Relaxed structures: Zn3S2Se

In Zn3S2Se, one Zn atom in 24 (next to 3 S and 1 Se) was replaced by Ga or Cd. All runs used one cell of 48 atoms, in which the atoms and the lattice relaxed.

Zn3S2Se (P63mc), relaxed in r2SCAN+SOC:
{"group": "P6_3mc", "cell": {"a": 3.87, "c": 19.072}, "sites": [["S", "2b", "1/3", "2/3", 0.3726], ["S", "2b", "1/3", "2/3", 0.7104], ["Se", "2b", "1/3", "2/3", 0.0426], ["Zn", "2b", "1/3", "2/3", 0.1714], ["Zn", "2b", "1/3", "2/3", 0.4948], ["Zn", "2b", "1/3", "2/3", 0.8332]]}

Zn3S2Se (P63mc), relaxed in HSE06:
{"group": "P6_3mc", "cell": {"a": 3.898, "c": 19.171}, "sites": [["S", "2b", "1/3", "2/3", 0.1275], ["S", "2b", "1/3", "2/3", 0.7897], ["Se", "2b", "1/3", "2/3", 0.4575], ["Zn", "2b", "1/3", "2/3", 0.005], ["Zn", "2b", "1/3", "2/3", 0.3286], ["Zn", "2b", "1/3", "2/3", 0.6667]]}

Ga substituting for Zn (next to 3 S and 1 Se) in Zn3S2Se (P63mc), 1 in 24, relaxed in r2SCAN:
{"group": "P3m1", "cell": {"a": 7.768, "c": 19.109}, "sites": [["Ga", "1a", 0, 0, 0.3262], ["S", "1a", 0, 0, 0.1284], ["S", "1a", 0, 0, 0.7896], ["S", "1c", "2/3", "1/3", 0.2896], ["S", "1c", "2/3", "1/3", 0.6281], ["S", "3d", 0.0001, 0.5001, 0.7901], ["S", "3d", 0.167, 0.334, 0.6282], ["S", "3d", 0.1728, 0.3455, 0.288], ["S", "3d", 0.5006, 0.0012, 0.1264], ["Se", "1a", 0, 0, 0.4602], ["Se", "1c", "2/3", "1/3", 0.9569], ["Se", "3d", 0.1663, 0.3326, 0.9575], ["Se", "3d", 0.5002, 0.0003, 0.4579], ["Zn", "1a", 0, 0, 0.0058], ["Zn", "1a", 0, 0, 0.6668], ["Zn", "1c", "2/3", "1/3", 0.1662], ["Zn", "1c", "2/3", "1/3", 0.5061], ["Zn", "1c", "2/3", "1/3", 0.8284], ["Zn", "3d", 0, 0.5, 0.6676], ["Zn", "3d", 0.1664, 0.3328, 0.8287], ["Zn", "3d", 0.1677, 0.3355, 0.5064], ["Zn", "3d", 0.1683, 0.3366, 0.1649], ["Zn", "3d", 0.5002, 0.0004, 0.0042], ["Zn", "3d", 0.5006, 0.0012, 0.3294]]}

Ga substituting for Zn (next to 3 S and 1 Se) in Zn3S2Se (P63mc), 1 in 24, relaxed in PBEsol:
{"group": "P3m1", "cell": {"a": 7.72, "c": 19.001}, "sites": [["Ga", "1a", 0, 0, 0.3262], ["S", "1a", 0, 0, 0.1285], ["S", "1a", 0, 0, 0.7895], ["S", "1c", "2/3", "1/3", 0.2894], ["S", "1c", "2/3", "1/3", 0.6283], ["S", "3d", 0.0002, 0.5001, 0.7901], ["S", "3d", 0.167, 0.334, 0.6283], ["S", "3d", 0.1728, 0.3456, 0.2879], ["S", "3d", 0.5006, 0.0013, 0.1265], ["Se", "1a", 0, 0, 0.4601], ["Se", "1c", "2/3", "1/3", 0.9567], ["Se", "3d", 0.1663, 0.3326, 0.9574], ["Se", "3d", 0.5002, 0.0005, 0.4578], ["Zn", "1a", 0, 0, 0.006], ["Zn", "1a", 0, 0, 0.6667], ["Zn", "1c", "2/3", "1/3", 0.166], ["Zn", "1c", "2/3", "1/3", 0.5065], ["Zn", "1c", "2/3", "1/3", 0.8282], ["Zn", "3d", 0.0001, 0.5, 0.6676], ["Zn", "3d", 0.1664, 0.3328, 0.8285], ["Zn", "3d", 0.1678, 0.3357, 0.5066], ["Zn", "3d", 0.1683, 0.3366, 0.1648], ["Zn", "3d", 0.5002, 0.0005, 0.0042], ["Zn", "3d", 0.5009, 0.0018, 0.3294]]}

Ga substituting for Zn (next to 3 S and 1 Se) in Zn3S2Se (P63mc), 1 in 24, relaxed in r2SCAN+SOC:
{"group": "P3m1", "cell": {"a": 7.768, "c": 19.108}, "sites": [["Ga", "1a", 0, 0, 0.3263], ["S", "1a", 0, 0, 0.1284], ["S", "1a", 0, 0, 0.7896], ["S", "1c", "2/3", "1/3", 0.2895], ["S", "1c", "2/3", "1/3", 0.6281], ["S", "3d", 0.0001, 0.5001, 0.7901], ["S", "3d", 0.167, 0.334, 0.6282], ["S", "3d", 0.1727, 0.3453, 0.288], ["S", "3d", 0.5006, 0.0012, 0.1264], ["Se", "1a", 0, 0, 0.4602], ["Se", "1c", "2/3", "1/3", 0.9569], ["Se", "3d", 0.1663, 0.3326, 0.9575], ["Se", "3d", 0.5002, 0.0004, 0.4579], ["Zn", "1a", 0, 0, 0.0057], ["Zn", "1a", 0, 0, 0.6668], ["Zn", "1c", "2/3", "1/3", 0.1661], ["Zn", "1c", "2/3", "1/3", 0.5062], ["Zn", "1c", "2/3", "1/3", 0.8283], ["Zn", "3d", 0, 0.5, 0.6676], ["Zn", "3d", 0.1664, 0.3328, 0.8287], ["Zn", "3d", 0.1678, 0.3356, 0.5064], ["Zn", "3d", 0.1683, 0.3366, 0.1649], ["Zn", "3d", 0.5002, 0.0004, 0.0041], ["Zn", "3d", 0.5007, 0.0014, 0.3294]]}

Cd substituting for Zn (next to 3 S and 1 Se) in Zn3S2Se (P63mc), 1 in 24, relaxed in r2SCAN:
{"group": "P3m1", "cell": {"a": 7.77, "c": 19.139}, "sites": [["Cd", "1a", 0, 0, 0.3312], ["S", "1a", 0, 0, 0.1273], ["S", "1a", 0, 0, 0.7895], ["S", "1c", "2/3", "1/3", 0.2894], ["S", "1c", "2/3", "1/3", 0.6278], ["S", "3d", 0.1675, 0.3351, 0.6291], ["S", "3d", 0.1749, 0.3498, 0.2862], ["S", "3d", 0.5001, 0.0001, 0.7903], ["S", "3d", 0.5008, 0.0016, 0.1256], ["Se", "1a", 0, 0, 0.467], ["Se", "1c", "2/3", "1/3", 0.9567], ["Se", "3d", 0.1664, 0.3327, 0.9571], ["Se", "3d", 0.5001, 0.0001, 0.4574], ["Zn", "1a", 0, 0, 0.0052], ["Zn", "1a", 0, 0, 0.6668], ["Zn", "1c", "2/3", "1/3", 0.1663], ["Zn", "1c", "2/3", "1/3", 0.5056], ["Zn", "1c", "2/3", "1/3", 0.8286], ["Zn", "3d", 0.0003, 0.5001, 0.3283], ["Zn", "3d", 0.1664, 0.3327, 0.8286], ["Zn", "3d", 0.168, 0.336, 0.1643], ["Zn", "3d", 0.1694, 0.3387, 0.5073], ["Zn", "3d", 0.5002, 0.0005, 0.0038], ["Zn", "3d", 0.5003, 0.0006, 0.668]]}

Cd substituting for Zn (next to 3 S and 1 Se) in Zn3S2Se (P63mc), 1 in 24, relaxed in PBEsol:
{"group": "P3m1", "cell": {"a": 7.72, "c": 19.026}, "sites": [["Cd", "1a", 0, 0, 0.331], ["S", "1a", 0, 0, 0.1274], ["S", "1a", 0, 0, 0.7895], ["S", "1c", "2/3", "1/3", 0.2894], ["S", "1c", "2/3", "1/3", 0.628], ["S", "3d", 0.1675, 0.335, 0.6292], ["S", "3d", 0.1747, 0.3495, 0.2863], ["S", "3d", 0.5001, 0.0001, 0.7903], ["S", "3d", 0.5008, 0.0016, 0.1257], ["Se", "1a", 0, 0, 0.4666], ["Se", "1c", "2/3", "1/3", 0.9565], ["Se", "3d", 0.1663, 0.3327, 0.957], ["Se", "3d", 0.5001, 0.0003, 0.4573], ["Zn", "1a", 0, 0, 0.0054], ["Zn", "1a", 0, 0, 0.6667], ["Zn", "1c", "2/3", "1/3", 0.1663], ["Zn", "1c", "2/3", "1/3", 0.5058], ["Zn", "1c", "2/3", "1/3", 0.8284], ["Zn", "3d", 0.1663, 0.3327, 0.8285], ["Zn", "3d", 0.168, 0.3359, 0.1643], ["Zn", "3d", 0.1694, 0.3388, 0.5074], ["Zn", "3d", 0.5, 0, 0.3283], ["Zn", "3d", 0.5002, 0.0004, 0.004], ["Zn", "3d", 0.5003, 0.0006, 0.668]]}

Cd substituting for Zn (next to 3 S and 1 Se) in Zn3S2Se (P63mc), 1 in 24, relaxed in r2SCAN+SOC:
{"group": "P3m1", "cell": {"a": 7.769, "c": 19.138}, "sites": [["Cd", "1a", 0, 0, 0.3312], ["S", "1a", 0, 0, 0.1273], ["S", "1a", 0, 0, 0.7895], ["S", "1c", "2/3", "1/3", 0.2894], ["S", "1c", "2/3", "1/3", 0.6278], ["S", "3d", 0.1675, 0.3351, 0.6291], ["S", "3d", 0.1749, 0.3497, 0.2862], ["S", "3d", 0.5001, 0.0001, 0.7903], ["S", "3d", 0.5008, 0.0016, 0.1256], ["Se", "1a", 0, 0, 0.4669], ["Se", "1c", "2/3", "1/3", 0.9567], ["Se", "3d", 0.1664, 0.3327, 0.9571], ["Se", "3d", 0.5001, 0.0001, 0.4574], ["Zn", "1a", 0, 0, 0.0052], ["Zn", "1a", 0, 0, 0.6668], ["Zn", "1c", "2/3", "1/3", 0.1663], ["Zn", "1c", "2/3", "1/3", 0.5056], ["Zn", "1c", "2/3", "1/3", 0.8286], ["Zn", "3d", 0.0003, 0.5001, 0.3283], ["Zn", "3d", 0.1664, 0.3327, 0.8286], ["Zn", "3d", 0.168, 0.336, 0.1643], ["Zn", "3d", 0.1694, 0.3387, 0.5073], ["Zn", "3d", 0.5002, 0.0005, 0.0038], ["Zn", "3d", 0.5003, 0.0006, 0.668]]}

Cd substituting for Zn (next to 3 S and 1 Se) in Zn3S2Se (P63mc), 1 in 24, relaxed in HSE06:
{"group": "P3m1", "cell": {"a": 7.823, "c": 19.233}, "sites": [["Cd", "1a", 0, 0, 0.3308], ["S", "1a", 0, 0, 0.1274], ["S", "1a", 0, 0, 0.7896], ["S", "1c", "2/3", "1/3", 0.2895], ["S", "1c", "2/3", "1/3", 0.6279], ["S", "3d", 0.1674, 0.3349, 0.6291], ["S", "3d", 0.1744, 0.3487, 0.2866], ["S", "3d", 0.5001, 0.0001, 0.7903], ["S", "3d", 0.5007, 0.0015, 0.1258], ["Se", "1a", 0, 0, 0.4663], ["Se", "1c", "2/3", "1/3", 0.9568], ["Se", "3d", 0.1664, 0.3328, 0.9573], ["Se", "3d", 0.5, 0.0001, 0.4576], ["Zn", "1a", 0, 0, 0.005], ["Zn", "1a", 0, 0, 0.6667], ["Zn", "1c", "2/3", "1/3", 0.1662], ["Zn", "1c", "2/3", "1/3", 0.5054], ["Zn", "1c", "2/3", "1/3", 0.8285], ["Zn", "3d", 0.0004, 0.5002, 0.3283], ["Zn", "3d", 0.1664, 0.3328, 0.8286], ["Zn", "3d", 0.168, 0.3359, 0.1644], ["Zn", "3d", 0.1691, 0.3382, 0.5071], ["Zn", "3d", 0.5002, 0.0004, 0.0037], ["Zn", "3d", 0.5003, 0.0005, 0.6679]]}
